Sr2Mg5Ag5 (Pmmm)

The starting structure is a calculated one from the Alexandria database (agm005658104).

Method
We optimised the atoms and lattice with plane-wave r2SCAN in VASP, keeping the symmetry. For comparison we relaxed it with PBEsol (VASP), the machine-learned potential SevenNet-0 and BEEF-vdW (VASP).

Computing times, on virtual CPUs of a shared Intel Xeon server
Method | k-points | One run
r2SCAN (VASP) | 7×6×3 | 2.6 min on 8 CPUs
PBEsol (VASP) | 7×6×3 | 3.9 min on 2 CPUs
BEEF-vdW (VASP) | 7×6×3 | 2.6 min on 8 CPUs
LAK (VASP) | 7×6×3 | 12 min on 2 CPUs
SevenNet-0 | n/a | under 1 s on 1 CPU
One run is the wall time to compute the 12-atom cell from scratch, at fixed geometry with those k-points, plus any analysis of its bands, orbitals and charges, which differs between methods.

BEEF-vdW is a GGA with nonlocal correlation for dispersion forces, fitted with surface chemistry in mind. The density of states is a broadened average over interpolated bands, and can be 20% or more from the value at the Fermi level itself. The k-mesh alone can make changes of about 3% in the density of states, so its trend here is hardly resolved.

Structure
data_Sr2Mg5Ag5
_symmetry_space_group_name_H-M 'Pmmm'
_symmetry_Int_Tables_number 47
_cell_length_a 4.649
_cell_length_b 5.975
_cell_length_c 10.113
_cell_angle_alpha 90
_cell_angle_beta 90
_cell_angle_gamma 90
loop_
_atom_site_label
_atom_site_fract_x
_atom_site_fract_y
_atom_site_fract_z
Mg1 0.5 0 0.5
Mg2 0.5 0.2521 0.2403
Sr1 0 0 0
Sr2 0 0.5 0.5
Ag1 0.5 0.5 0
Ag2 0 0 0.3326
Ag3 0 0.5 0.1651

Properties
Method | Formation energy (eV/atom) | Volume per atom (Å³) | Bulk modulus (GPa) | Density of states within 0.4 eV of E_F (states/eV per atom)
r2SCAN | −0.208 | 23.41 | n/a | 0.48
PBEsol | −0.219 | 22.80 | n/a | 0.50
SevenNet-0 | −0.251 | 23.80 | 46 | n/a
BEEF-vdW | −0.218 | 24.61 | n/a | 0.51

It has no band gap in r2SCAN.

Stability
At 0 K, SevenNet-0 finds no imaginary vibration in a supercell of 48 atoms.